Relaxed structures: BaSrMn2O5

In BaSrMn2O5, one Mn atom in 8 was replaced by Ti, Ni or Zn. All runs used one cell of 36 atoms, in which the atoms and the lattice relaxed.

BaSrMn2O5 (P4/mmm), spin-polarized, not the ground state, relaxed in r2SCAN:
{"group": "P4/mmm", "cell": {"a": 3.911, "c": 7.795}, "sites": [["Ba", "1a", 0, 0, 0], ["Mn", "2h", 0.5, 0.5, 0.2516], ["O", "1c", 0.5, 0.5, 0], ["O", "4i", 0, 0.5, 0.2849], ["Sr", "1b", 0, 0, 0.5]]}

BaSrMn2O5 (P4/mmm), spin-polarized, not the ground state, relaxed in PBEsol:
{"group": "P4/mmm", "cell": {"a": 3.877, "c": 7.687}, "sites": [["Ba", "1a", 0, 0, 0], ["Mn", "2h", 0.5, 0.5, 0.2516], ["O", "1c", 0.5, 0.5, 0], ["O", "4i", 0, 0.5, 0.2831], ["Sr", "1b", 0, 0, 0.5]]}

BaSrMn2O5 (P4/mmm), spin-polarized, not the ground state, relaxed in r2SCAN+rVV10:
{"group": "P4/mmm", "cell": {"a": 3.901, "c": 7.744}, "sites": [["Ba", "1a", 0, 0, 0], ["Mn", "2h", 0.5, 0.5, 0.2525], ["O", "1c", 0.5, 0.5, 0], ["O", "4i", 0, 0.5, 0.2849], ["Sr", "1b", 0, 0, 0.5]]}

Ti substituting for Mn in BaSrMn2O5 (P4/mmm), 1 in 8, spin-polarized, not the ground state, relaxed in r2SCAN:
{"group": "I4mm", "cell": {"a": 7.831, "c": 15.705}, "sites": [["Ba", "8c", 0.2449, 0.2449, 0.7474], ["Mn", "2a", 0, 0, 0.122], ["Mn", "2a", 0, 0, 0.6204], ["Mn", "2a", 0, 0, 0.8763], ["Mn", "4b", 0, 0.5, 0.1233], ["Mn", "4b", 0, 0.5, 0.3773], ["O", "2a", 0, 0, 0.2572], ["O", "2a", 0, 0, 0.7486], ["O", "4b", 0, 0.5, 0.2504], ["O", "8d", 0, 0.2453, 0.3951], ["O", "8d", 0, 0.2492, 0.1086], ["O", "8d", 0, 0.25, 0.6062], ["O", "8d", 0, 0.2532, 0.8928], ["Sr", "8c", 0.2484, 0.2484, 0.0005], ["Ti", "2a", 0, 0, 0.3714]]}

Ti substituting for Mn in BaSrMn2O5 (P4/mmm), 1 in 8, spin-polarized, not the ground state, relaxed in PBEsol:
{"group": "I4mm", "cell": {"a": 7.774, "c": 15.43}, "sites": [["Ba", "8c", 0.2461, 0.2461, 0.7475], ["Mn", "2a", 0, 0, 0.1212], ["Mn", "2a", 0, 0, 0.6215], ["Mn", "2a", 0, 0, 0.8755], ["Mn", "4b", 0, 0.5, 0.1236], ["Mn", "4b", 0, 0.5, 0.3775], ["O", "2a", 0, 0, 0.2562], ["O", "2a", 0, 0, 0.749], ["O", "4b", 0, 0.5, 0.2502], ["O", "8d", 0, 0.2478, 0.3938], ["O", "8d", 0, 0.2497, 0.1095], ["O", "8d", 0, 0.2499, 0.6077], ["O", "8d", 0, 0.2516, 0.8912], ["Sr", "8c", 0.2476, 0.2476, 0.0008], ["Ti", "2a", 0, 0, 0.3725]]}

Ti substituting for Mn in BaSrMn2O5 (P4/mmm), 1 in 8, spin-polarized, not the ground state, relaxed in r2SCAN+rVV10:
{"group": "I4mm", "cell": {"a": 7.811, "c": 15.6}, "sites": [["Ba", "8c", 0.245, 0.245, 0.7476], ["Mn", "2a", 0, 0, 0.1217], ["Mn", "2a", 0, 0, 0.62], ["Mn", "2a", 0, 0, 0.8768], ["Mn", "4b", 0, 0.5, 0.1229], ["Mn", "4b", 0, 0.5, 0.3777], ["O", "2a", 0, 0, 0.2567], ["O", "2a", 0, 0, 0.7485], ["O", "4b", 0, 0.5, 0.2504], ["O", "8d", 0, 0.2457, 0.3949], ["O", "8d", 0, 0.2492, 0.1086], ["O", "8d", 0, 0.2501, 0.6061], ["O", "8d", 0, 0.253, 0.8929], ["Sr", "8c", 0.2482, 0.2482, 0.0006], ["Ti", "2a", 0, 0, 0.3716]]}

Ni substituting for Mn in BaSrMn2O5 (P4/mmm), 1 in 8, spin-polarized, not the ground state, relaxed in PBEsol:
{"group": "I4mm", "cell": {"a": 7.724, "c": 15.363}, "sites": [["Ba", "8c", 0.2466, 0.2466, 0.2525], ["Mn", "2a", 0, 0, 0.1247], ["Mn", "2a", 0, 0, 0.6255], ["Mn", "2a", 0, 0, 0.8751], ["Mn", "4b", 0, 0.5, 0.125], ["Mn", "4b", 0, 0.5, 0.3755], ["Ni", "2a", 0, 0, 0.3822], ["O", "2a", 0, 0, 0.2419], ["O", "2a", 0, 0, 0.751], ["O", "4b", 0, 0.5, 0.25], ["O", "8d", 0, 0.2487, 0.8922], ["O", "8d", 0, 0.2493, 0.1068], ["O", "8d", 0, 0.2504, 0.6094], ["O", "8d", 0, 0.2564, 0.3899], ["Sr", "8c", 0.2466, 0.2466, 0.4987]]}

Ni substituting for Mn in BaSrMn2O5 (P4/mmm), 1 in 8, spin-polarized, not the ground state, relaxed in r2SCAN+rVV10:
{"group": "I4mm", "cell": {"a": 7.795, "c": 15.431}, "sites": [["Ba", "8c", 0.2464, 0.2464, 0.2518], ["Mn", "2a", 0, 0, 0.1224], ["Mn", "2a", 0, 0, 0.6264], ["Mn", "2a", 0, 0, 0.8753], ["Mn", "4b", 0, 0.5, 0.1244], ["Mn", "4b", 0, 0.5, 0.376], ["Ni", "2a", 0, 0, 0.3747], ["O", "2a", 0, 0, 0.2483], ["O", "2a", 0, 0, 0.7513], ["O", "4b", 0, 0.5, 0.2502], ["O", "8d", 0, 0.2485, 0.8922], ["O", "8d", 0, 0.2494, 0.6088], ["O", "8d", 0, 0.252, 0.1064], ["O", "8d", 0, 0.2594, 0.3918], ["Sr", "8c", 0.2486, 0.2486, 0.499]]}

Zn substituting for Mn in BaSrMn2O5 (P4/mmm), 1 in 8, spin-polarized, not the ground state, relaxed in r2SCAN:
{"group": "I4mm", "cell": {"a": 7.826, "c": 15.556}, "sites": [["Ba", "8c", 0.2472, 0.2472, 0.2511], ["Mn", "2a", 0, 0, 0.1216], ["Mn", "2a", 0, 0, 0.6266], ["Mn", "2a", 0, 0, 0.8742], ["Mn", "4b", 0, 0.5, 0.1248], ["Mn", "4b", 0, 0.5, 0.3754], ["O", "2a", 0, 0, 0.2466], ["O", "2a", 0, 0, 0.7509], ["O", "4b", 0, 0.5, 0.2508], ["O", "8d", 0, 0.2481, 0.8912], ["O", "8d", 0, 0.2494, 0.6095], ["O", "8d", 0, 0.2522, 0.1062], ["O", "8d", 0, 0.2628, 0.3944], ["Sr", "8c", 0.2491, 0.2491, 0.4991], ["Zn", "2a", 0, 0, 0.372]]}

Zn substituting for Mn in BaSrMn2O5 (P4/mmm), 1 in 8, spin-polarized, not the ground state, relaxed in PBEsol:
{"group": "I4mm", "cell": {"a": 7.773, "c": 15.37}, "sites": [["Ba", "8c", 0.2476, 0.2476, 0.2512], ["Mn", "2a", 0, 0, 0.1222], ["Mn", "2a", 0, 0, 0.6263], ["Mn", "2a", 0, 0, 0.8744], ["Mn", "4b", 0, 0.5, 0.1252], ["Mn", "4b", 0, 0.5, 0.3756], ["O", "2a", 0, 0, 0.2453], ["O", "2a", 0, 0, 0.7513], ["O", "4b", 0, 0.5, 0.2501], ["O", "8d", 0, 0.2484, 0.891], ["O", "8d", 0, 0.2495, 0.6096], ["O", "8d", 0, 0.252, 0.1068], ["O", "8d", 0, 0.2622, 0.3937], ["Sr", "8c", 0.2494, 0.2494, 0.4992], ["Zn", "2a", 0, 0, 0.373]]}

Zn substituting for Mn in BaSrMn2O5 (P4/mmm), 1 in 8, spin-polarized, not the ground state, relaxed in r2SCAN+rVV10:
{"group": "I4mm", "cell": {"a": 7.804, "c": 15.458}, "sites": [["Ba", "8c", 0.2471, 0.2471, 0.2512], ["Mn", "2a", 0, 0, 0.1212], ["Mn", "2a", 0, 0, 0.6262], ["Mn", "2a", 0, 0, 0.8747], ["Mn", "4b", 0, 0.5, 0.1244], ["Mn", "4b", 0, 0.5, 0.3758], ["O", "2a", 0, 0, 0.2465], ["O", "2a", 0, 0, 0.751], ["O", "4b", 0, 0.5, 0.2506], ["O", "8d", 0, 0.2483, 0.8913], ["O", "8d", 0, 0.2495, 0.6094], ["O", "8d", 0, 0.2521, 0.1062], ["O", "8d", 0, 0.2624, 0.3943], ["Sr", "8c", 0.249, 0.249, 0.4991], ["Zn", "2a", 0, 0, 0.3725]]}
